Relaxed structures: ScHf4N4

Films of ScHf4N4 with (001) faces were cut to different thicknesses. Each has the bulk's composition, and bare surfaces. Indices refer to the conventional cell of the ordered crystal (I4/m). The in-plane lattice was held at the bulk's, and all atoms relaxed.

The (001) surface of ScHf4N4 (I4/m), 4.5 Å film, relaxed in r2SCAN:
18
Lattice="7.1847 0 0 0 7.1847 0 0 0 15.2378" pbc="T T F"
N 4.315 1.399 6.422
N 1.399 2.87 6.422
N 5.786 4.315 6.422
N 2.87 5.786 6.422
Sc 3.592 3.592 6.515
Hf 2.248 0.784 6.582
Hf 6.401 2.248 6.582
Hf 0.784 4.936 6.582
Hf 4.936 6.401 6.582
Sc 0 0 8.723
Hf 4.376 1.344 8.656
Hf 1.344 2.809 8.656
Hf 5.841 4.376 8.656
Hf 2.809 5.841 8.656
N 2.194 0.723 8.815
N 6.462 2.194 8.815
N 0.723 4.991 8.815
N 4.991 6.462 8.815

The (001) surface of ScHf4N4 (I4/m), 4.5 Å film, relaxed in PBEsol:
18
Lattice="7.138 0 0 0 7.138 0 0 0 15.2378" pbc="T T F"
N 4.29 1.394 6.431
N 1.394 2.848 6.431
N 5.744 4.29 6.431
N 2.848 5.744 6.431
Sc 3.569 3.569 6.524
Hf 2.236 0.781 6.586
Hf 6.357 2.236 6.586
Hf 0.781 4.902 6.586
Hf 4.902 6.357 6.586
Sc 0 0 8.714
Hf 4.35 1.333 8.652
Hf 1.333 2.788 8.652
Hf 5.805 4.35 8.652
Hf 2.788 5.805 8.652
N 2.175 0.721 8.807
N 6.417 2.175 8.807
N 0.721 4.963 8.807
N 4.963 6.417 8.807

The (001) surface of ScHf4N4 (I4/m), 6.7 Å film, relaxed in r2SCAN:
27
Lattice="7.1847 0 0 0 7.1847 0 0 0 17.4756" pbc="T T F"
N 4.338 1.398 6.393
N 1.398 2.846 6.393
N 5.787 4.338 6.393
N 2.846 5.787 6.393
Sc 3.592 3.592 6.452
Hf 2.264 0.812 6.605
Hf 6.372 2.264 6.605
Hf 0.812 4.921 6.605
Hf 4.921 6.372 6.605
Sc 0 0 8.738
N 2.168 0.704 8.738
Hf 4.33 1.446 8.738
N 6.481 2.168 8.738
Hf 1.446 2.855 8.738
Hf 5.739 4.33 8.738
N 0.704 5.017 8.738
Hf 2.855 5.739 8.738
N 5.017 6.481 8.738
Hf 2.264 0.812 10.87
Hf 6.372 2.264 10.87
Hf 0.812 4.921 10.87
Hf 4.921 6.372 10.87
Sc 3.592 3.592 11.024
N 4.338 1.398 11.082
N 1.398 2.846 11.082
N 5.787 4.338 11.082
N 2.846 5.787 11.082

The (001) surface of ScHf4N4 (I4/m), 6.7 Å film, relaxed in PBEsol:
27
Lattice="7.138 0 0 0 7.138 0 0 0 17.4756" pbc="T T F"
N 4.302 1.399 6.41
N 1.399 2.836 6.41
N 5.739 4.302 6.41
N 2.836 5.739 6.41
Sc 3.569 3.569 6.466
Hf 2.247 0.803 6.613
Hf 6.335 2.247 6.613
Hf 0.803 4.891 6.613
Hf 4.891 6.335 6.613
Sc 0 0 8.738
N 2.155 0.71 8.738
Hf 4.317 1.411 8.738
N 6.428 2.155 8.738
Hf 1.411 2.821 8.738
Hf 5.727 4.317 8.738
N 0.71 4.983 8.738
Hf 2.821 5.727 8.738
N 4.983 6.428 8.738
Hf 2.247 0.803 10.863
Hf 6.335 2.247 10.863
Hf 0.803 4.891 10.863
Hf 4.891 6.335 10.863
Sc 3.569 3.569 11.009
N 4.302 1.399 11.066
N 1.399 2.836 11.066
N 5.739 4.302 11.066
N 2.836 5.739 11.066

The (001) surface of ScHf4N4 (I4/m), 9.0 Å film, relaxed in r2SCAN:
36
Lattice="7.1847 0 0 0 7.1847 0 0 0 19.7135" pbc="T T F"
N 4.323 1.405 6.44
N 1.405 2.862 6.44
N 5.78 4.323 6.44
N 2.862 5.78 6.44
Hf 2.249 0.821 6.582
Hf 6.364 2.249 6.582
Sc 3.592 3.592 6.556
Hf 0.821 4.936 6.582
Hf 4.936 6.364 6.582
Sc 0 0 8.747
N 2.171 0.709 8.696
N 6.476 2.171 8.696
N 0.709 5.014 8.696
N 5.014 6.476 8.696
Hf 4.358 1.389 8.77
Hf 1.389 2.826 8.77
Hf 5.796 4.358 8.77
Hf 2.826 5.796 8.77
Hf 2.204 0.766 10.943
Hf 6.419 2.204 10.943
Hf 0.766 4.981 10.943
Hf 4.981 6.419 10.943
N 4.301 1.421 11.017
N 1.421 2.883 11.017
Sc 3.592 3.592 10.967
N 5.763 4.301 11.017
N 2.883 5.763 11.017
Hf 4.413 1.343 13.132
Hf 1.343 2.772 13.132
Hf 5.841 4.413 13.132
Hf 2.772 5.841 13.132
Sc 0 0 13.158
N 2.188 0.73 13.274
N 6.454 2.188 13.274
N 0.73 4.997 13.274
N 4.997 6.454 13.274

The (001) surface of ScHf4N4 (I4/m), 9.0 Å film, relaxed in PBEsol:
36
Lattice="7.138 0 0 0 7.138 0 0 0 19.7135" pbc="T T F"
N 4.296 1.4 6.451
N 1.4 2.842 6.451
N 5.738 4.296 6.451
N 2.842 5.738 6.451
Hf 2.235 0.811 6.598
Hf 6.327 2.235 6.598
Sc 3.569 3.569 6.56
Hf 0.811 4.903 6.598
Hf 4.903 6.327 6.598
Sc 0 0 8.743
N 2.153 0.707 8.71
N 6.431 2.153 8.71
N 0.707 4.985 8.71
N 4.985 6.431 8.71
Hf 4.331 1.376 8.77
Hf 1.376 2.807 8.77
Hf 5.762 4.331 8.77
Hf 2.807 5.762 8.77
Hf 2.193 0.762 10.944
Hf 6.376 2.193 10.944
Hf 0.762 4.945 10.944
Hf 4.945 6.376 10.944
N 4.276 1.416 11.003
N 1.416 2.862 11.003
Sc 3.569 3.569 10.97
N 5.722 4.276 11.003
N 2.862 5.722 11.003
Hf 4.38 1.334 13.115
Hf 1.334 2.758 13.115
Hf 5.804 4.38 13.115
Hf 2.758 5.804 13.115
Sc 0 0 13.154
N 2.169 0.727 13.262
N 6.411 2.169 13.262
N 0.727 4.969 13.262
N 4.969 6.411 13.262
